Ca2AgGa3Ge4 (P-4m2)

The starting structure is a calculated one from the Alexandria database (agm004509735).

Method
We optimised the atoms and lattice with plane-wave PBEsol in our DFT code, keeping the symmetry. For comparison we relaxed it with the machine-learned potential PET-MAD-S 1.6, r2SCAN (our DFT code) and the hybrid HSE06 (our DFT code).

Computing times, on virtual CPUs of a shared AMD EPYC server
Method | k-points | One run
PBEsol (our DFT code) | 7×7×3 | 56 s on 1 CPU
r2SCAN (our DFT code) | 7×7×3 | 39 s on 1 CPU
mBEEF (VASP) | 7×7×3 | not given
HSE06 (our DFT code) | 7×7×3 | 49 s on 6 CPUs
PET-MAD-S 1.6 | n/a | under 1 s on 1 CPU
One run is the wall time to compute the 10-atom cell from scratch, at fixed geometry with those k-points, plus any analysis of its bands, orbitals and charges, which differs between methods.

HSE06 tends to make a metal's bands too wide and its moments too large, so a GGA is often nearer to measurement. The density of states is a broadened average over interpolated bands, and can be 20% or more from the value at the Fermi level itself.

Properties
Formation energy (eV/atom): PBEsol gives −0.296, PET-MAD-S 1.6 gives −0.275, r2SCAN gives −0.271, HSE06 gives −0.248
Density of states within 0.4 eV of E_F (states/eV per atom): PBEsol gives 0.34, r2SCAN gives 0.30, HSE06 gives 0.26

Stability
At 0 K, PBEsol finds it unstable, with imaginary vibration at the zone centre (down to 53i cm⁻¹).

Structure
data_Ca2AgGa3Ge4
_symmetry_space_group_name_H-M 'P-4m2'
_symmetry_Int_Tables_number 115
_cell_length_a 4.5
_cell_length_b 4.5
_cell_length_c 10.083
_cell_angle_alpha 90
_cell_angle_beta 90
_cell_angle_gamma 90
loop_
_atom_site_label
_atom_site_fract_x
_atom_site_fract_y
_atom_site_fract_z
Ca1 0 0.5 0.2459
Ga1 0.5 0.5 0
Ga2 0.5 0 0.3751
Ge1 0.5 0.5 0.5
Ge2 0 0 0.5
Ge3 0.5 0 0.1336
Ag1 0 0 0